Relaxed structures: PdNi2

Films of PdNi2 with (10-10) faces were cut to different thicknesses. Each has the bulk's composition, and bare surfaces. Indices refer to the conventional cell of the ordered crystal (P-3m1). On the cubic axes of the simpler crystal in which Ni and Pd aren't told apart, (10-10) is of the type {211}. The in-plane lattice was held at the bulk's, and all atoms relaxed.

The (10-10) surface of PdNi2 (P-3m1), 4.6 Å film, spin-polarized, relaxed in PBE (VASP):
6
Lattice="2.6403 0 0 0 6.2581 0 0 0 16.8116" pbc="T T F"
Ni 0 2.124 6.781
Pd 1.32 6.235 7.184
Ni 0 4.142 8.016
Ni 1.32 2.116 8.795
Pd 0 0.023 9.627
Ni 1.32 4.134 10.03

The (10-10) surface of PdNi2 (P-3m1), 6.9 Å film, spin-polarized, relaxed in PBE (VASP):
9
Lattice="2.6403 0 0 0 6.2581 0 0 0 19.0985" pbc="T T F"
Ni 0 2.077 6.828
Pd 1.32 6.159 7.136
Ni 0 4.092 8.096
Ni 1.32 2.139 8.84
Pd 0 0 9.549
Ni 1.32 4.119 10.259
Ni 0 2.166 11.002
Pd 1.32 0.099 11.962
Ni 0 4.181 12.27

The (10-10) surface of PdNi2 (P-3m1), 9.1 Å film, spin-polarized, relaxed in PBE (VASP):
12
Lattice="2.6403 0 0 0 6.2581 0 0 0 21.3854" pbc="T T F"
Ni 0 2.02 6.888
Pd 1.32 6.099 7.109
Ni 0 4.057 8.127
Ni 1.32 2.132 8.897
Pd 0 6.232 9.505
Ni 1.32 4.105 10.331
Ni 0 2.154 11.055
Pd 1.32 0.026 11.881
Ni 0 4.126 12.489
Ni 1.32 2.201 13.258
Pd 0 0.16 14.277
Ni 1.32 4.238 14.498

The (10-10) surface of PdNi2 (P-3m1), 11.4 Å film, spin-polarized, relaxed in PBE (VASP):
15
Lattice="2.6403 0 0 0 6.2581 0 0 0 23.6724" pbc="T T F"
Ni 0 1.875 6.998
Pd 1.32 5.945 7.041
Ni 0 3.976 8.162
Ni 1.32 2.105 8.986
Pd 0 6.2 9.45
Ni 1.32 4.095 10.365
Ni 0 2.148 11.12
Pd 1.32 0 11.836
Ni 0 4.11 12.553
Ni 1.32 2.163 13.308
Pd 0 0.058 14.222
Ni 1.32 4.153 14.687
Ni 0 2.282 15.51
Pd 1.32 0.313 16.632
Ni 0 4.383 16.674
